Relaxed structures: GeSiO4

Biaxial strain was applied to GeSiO4 in the (001) plane. Positive strain is tensile. Indices refer to the conventional cell of the ordered crystal (P21). On the tetragonal axes of the simpler crystal in which Si and Ge aren't told apart, (001) is of the type {001}. The atoms and the rest of the lattice relaxed, so that the only stress is the imposed one.

GeSiO4 (P21), -0.5% biaxial strain in the (001) plane, relaxed in PBEsol:
{"group": "P2_1", "cell": {"a": 4.968, "b": 5.008, "c": 7.038, "beta": 90.21}, "sites": [["Ge", "2a", 0.0661, 0.6913, 0.6283], ["O", "2a", 0.0221, 0.3486, 0.5855], ["O", "2a", 0.1135, 0.2858, 0.1703], ["O", "2a", 0.4048, 0.7465, 0.6827], ["O", "2a", 0.4889, 0.6154, 0.0521], ["Si", "2a", 0.4326, 0.3124, 0.1213]]}

GeSiO4 (P21), -1% biaxial strain in the (001) plane, relaxed in PBEsol:
{"group": "P2_1", "cell": {"a": 4.943, "b": 4.983, "c": 7.042, "beta": 90.19}, "sites": [["Ge", "2a", 0.0674, 0.69, 0.6285], ["O", "2a", 0.0223, 0.3456, 0.5858], ["O", "2a", 0.1103, 0.2857, 0.169], ["O", "2a", 0.4079, 0.7452, 0.6826], ["O", "2a", 0.488, 0.6195, 0.0539], ["Si", "2a", 0.4312, 0.3141, 0.1211]]}

GeSiO4 (P21), -1.5% biaxial strain in the (001) plane, relaxed in PBEsol:
{"group": "P2_1", "cell": {"a": 4.918, "b": 4.958, "c": 7.046, "beta": 90.16}, "sites": [["Ge", "2a", 0.0687, 0.6886, 0.6287], ["O", "2a", 0.0224, 0.3427, 0.5861], ["O", "2a", 0.1071, 0.2855, 0.1678], ["O", "2a", 0.4111, 0.744, 0.6824], ["O", "2a", 0.4873, 0.6234, 0.0555], ["Si", "2a", 0.4298, 0.3157, 0.1208]]}

GeSiO4 (P21), -1.5% biaxial strain in the (001) plane, other dimensions held, relaxed in PBEsol:
{"group": "P2_1", "cell": {"a": 4.918, "b": 4.958, "c": 7.034, "beta": 90.23}, "sites": [["Ge", "2a", 0.0688, 0.6883, 0.6287], ["O", "2a", 0.0228, 0.3422, 0.5864], ["O", "2a", 0.1068, 0.2856, 0.1675], ["O", "2a", 0.4113, 0.7441, 0.682], ["O", "2a", 0.4871, 0.6238, 0.0558], ["Si", "2a", 0.4295, 0.316, 0.1208]]}
